Relaxed structures: LiCl

Films of LiCl with (110) faces were cut to different thicknesses. Each has the bulk's composition, and bare surfaces. The in-plane lattice was held at the bulk's, and all atoms relaxed.

The (110) surface of LiCl (Fm-3m), 3.6 Å film, relaxed in r2SCAN (VASP):
4
Lattice="3.6 0 0 0 5.0912 0 0 0 14.7903" pbc="T T F"
Cl 1.8 0 6.428
Li 1.8 2.546 6.942
Li 0 0 7.848
Cl 0 2.546 8.363

The (110) surface of LiCl (Fm-3m), 3.6 Å film, relaxed in PBE+D3(BJ) (VASP):
4
Lattice="3.5606 0 0 0 5.0354 0 0 0 14.7903" pbc="T T F"
Cl 1.78 0 6.396
Li 1.78 2.518 6.943
Li 0 0 7.847
Cl 0 2.518 8.395

The (110) surface of LiCl (Fm-3m), 3.6 Å film, relaxed in optB88-vdW (SIESTA):
4
Lattice="3.6393 0 0 0 5.1468 0 0 0 14.7903" pbc="T T F"
Cl 1.82 0 6.405
Li 1.82 2.573 6.892
Li 0 0 7.898
Cl 0 2.573 8.385

The (110) surface of LiCl (Fm-3m), 7.2 Å film, relaxed in r2SCAN (VASP) (doubtful):
8
Lattice="3.6 0 0 0 5.0912 0 0 0 18.3708" pbc="T T F"
Cl 1.8 0 6.427
Li 1.8 2.546 6.79
Li 0 0 8.009
Cl 0 2.546 8.289
Cl 1.8 0 10.082
Li 1.8 2.546 10.361
Li 0 0 11.581
Cl 0 2.546 11.944

The (110) surface of LiCl (Fm-3m), 7.2 Å film, relaxed in PBE+D3(BJ) (VASP):
8
Lattice="3.5606 0 0 0 5.0354 0 0 0 18.3708" pbc="T T F"
Cl 1.78 0 6.412
Li 1.78 2.518 6.8
Li 0 0 8.021
Cl 0 2.518 8.311
Cl 1.78 0 10.059
Li 1.78 2.518 10.35
Li 0 0 11.571
Cl 0 2.518 11.959

The (110) surface of LiCl (Fm-3m), 7.2 Å film, relaxed in optB88-vdW (SIESTA):
8
Lattice="3.6393 0 0 0 5.1468 0 0 0 18.3708" pbc="T T F"
Cl 1.82 0 6.393
Li 1.82 2.573 6.725
Li 0 0 8.027
Cl 0 2.573 8.301
Cl 1.82 0 10.07
Li 1.82 2.573 10.344
Li 0 0 11.646
Cl 0 2.573 11.978

The (110) surface of LiCl (Fm-3m), 10.7 Å film, relaxed in r2SCAN (VASP) (doubtful):
12
Lattice="3.6 0 0 0 5.0912 0 0 0 21.9513" pbc="T T F"
Cl 1.8 0 6.433
Li 1.8 2.546 6.749
Li 0 0 8.065
Cl 0 2.546 8.271
Cl 1.8 0 10.062
Li 1.8 2.546 10.191
Li 0 0 11.76
Cl 0 2.546 11.889
Cl 1.8 0 13.68
Li 1.8 2.546 13.886
Li 0 0 15.202
Cl 0 2.546 15.519

The (110) surface of LiCl (Fm-3m), 10.7 Å film, relaxed in PBE+D3(BJ) (VASP):
12
Lattice="3.5606 0 0 0 5.0354 0 0 0 21.9513" pbc="T T F"
Cl 1.78 0 6.431
Li 1.78 2.518 6.775
Li 0 0 8.085
Cl 0 2.518 8.305
Cl 1.78 0 10.057
Li 1.78 2.518 10.202
Li 0 0 11.749
Cl 0 2.518 11.894
Cl 1.78 0 13.646
Li 1.78 2.518 13.866
Li 0 0 15.176
Cl 0 2.518 15.52

The (110) surface of LiCl (Fm-3m), 10.7 Å film, relaxed in optB88-vdW (SIESTA):
12
Lattice="3.6393 0 0 0 5.1468 0 0 0 21.9513" pbc="T T F"
Cl 1.82 0 6.375
Li 1.82 2.573 6.666
Li 0 0 8.05
Cl 0 2.573 8.261
Cl 1.82 0 10.043
Li 1.82 2.573 10.178
Li 0 0 11.774
Cl 0 2.573 11.908
Cl 1.82 0 13.69
Li 1.82 2.573 13.901
Li 0 0 15.285
Cl 0 2.573 15.576

The (110) surface of LiCl (Fm-3m), 14.3 Å film, relaxed in r2SCAN (VASP) (doubtful):
16
Lattice="3.6 0 0 0 5.0912 0 0 0 25.5318" pbc="T T F"
Cl 1.8 0 6.405
Li 1.8 2.546 6.725
Li 0 0 8.039
Cl 0 2.546 8.246
Cl 1.8 0 10.044
Li 1.8 2.546 10.145
Li 0 0 11.8
Cl 0 2.546 11.87
Cl 1.8 0 13.662
Li 1.8 2.546 13.731
Li 0 0 15.387
Cl 0 2.546 15.488
Cl 1.8 0 17.286
Li 1.8 2.546 17.492
Li 0 0 18.807
Cl 0 2.546 19.127

The (110) surface of LiCl (Fm-3m), 14.3 Å film, relaxed in PBE+D3(BJ) (VASP):
16
Lattice="3.5606 0 0 0 5.0354 0 0 0 25.5318" pbc="T T F"
Cl 1.78 0 6.446
Li 1.78 2.518 6.781
Li 0 0 8.11
Cl 0 2.518 8.312
Cl 1.78 0 10.07
Li 1.78 2.518 10.177
Li 0 0 11.811
Cl 0 2.518 11.888
Cl 1.78 0 13.644
Li 1.78 2.518 13.721
Li 0 0 15.354
Cl 0 2.518 15.462
Cl 1.78 0 17.22
Li 1.78 2.518 17.422
Li 0 0 18.751
Cl 0 2.518 19.085

The (110) surface of LiCl (Fm-3m), 14.3 Å film, relaxed in optB88-vdW (SIESTA):
16
Lattice="3.6393 0 0 0 5.1468 0 0 0 25.5318" pbc="T T F"
Cl 1.82 0 6.354
Li 1.82 2.573 6.632
Li 0 0 8.041
Cl 0 2.573 8.231
Cl 1.82 0 10.022
Li 1.82 2.573 10.12
Li 0 0 11.8
Cl 0 2.573 11.87
Cl 1.82 0 13.662
Li 1.82 2.573 13.732
Li 0 0 15.412
Cl 0 2.573 15.51
Cl 1.82 0 17.301
Li 1.82 2.573 17.491
Li 0 0 18.9
Cl 0 2.573 19.178
